Tetragonal Sc5CN4 from first principles

The starting structure is a calculated one from the Alexandria database (agm006132177).

Method
The geometry is from PBEsol (VASP, 520 eV cutoff) under symmetry constraints. Values from the machine-learned potential PET-OMAD-S and r2SCAN (VASP) follow a separate relaxation.

Computing times, on virtual CPUs of a shared Intel Xeon server
Method | k-points | One run
PBEsol (VASP) | 8×8×8 | 2.7 min on 2 CPUs
r2SCAN-L (VASP) | 8×8×8 | 2.5 min on 2 CPUs
r2SCAN (VASP) | 8×8×8 | 2.6 min on 4 CPUs
PET-OMAD-S | n/a | under 1 s on 1 CPU
One run is the wall time to compute the 10-atom cell from scratch, at fixed geometry with those k-points, plus any analysis of its bands, orbitals and charges, which differs between methods.

The formation energy's elemental references include diamond-cubic C. The density of states is a broadened average over interpolated bands, and can be 20% or more from the value at the Fermi level itself.

Structure
The crystal is tetragonal (I4/m). Its primitive cell in POSCAR format:
Sc5CN4
1.0
-3.5695 3.5695 2.2426
3.5695 -3.5695 2.2426
3.5695 3.5695 -2.2426
C N Sc
1 4 5
Direct
0.5 0.5 0
0.0992 0.6993 0.7985
0.9008 0.3007 0.2015
0.3007 0.0992 0.3999
0.6993 0.9008 0.6001
0 0 0
0.1954 0.3965 0.5919
0.8046 0.6035 0.4081
0.6035 0.1954 0.7989
0.3965 0.8046 0.2011

Properties
Property | PBEsol | PET-OMAD-S | r2SCAN
Formation energy (eV/atom) | −1.687 | −1.701 | −1.806
Volume per atom (Å³) | 11.43 | 11.36 | 11.74
Bulk modulus (GPa) | n/a | 192 | n/a
Density of states at E_F (states/eV per atom) | 0.31 | n/a | 0.29

It has no band gap in PBEsol, and the states at the Fermi level are mainly Sc d, C p and N p.

Stability
At 0 K, PET-OMAD-S finds no imaginary vibration in a supercell of 80 atoms.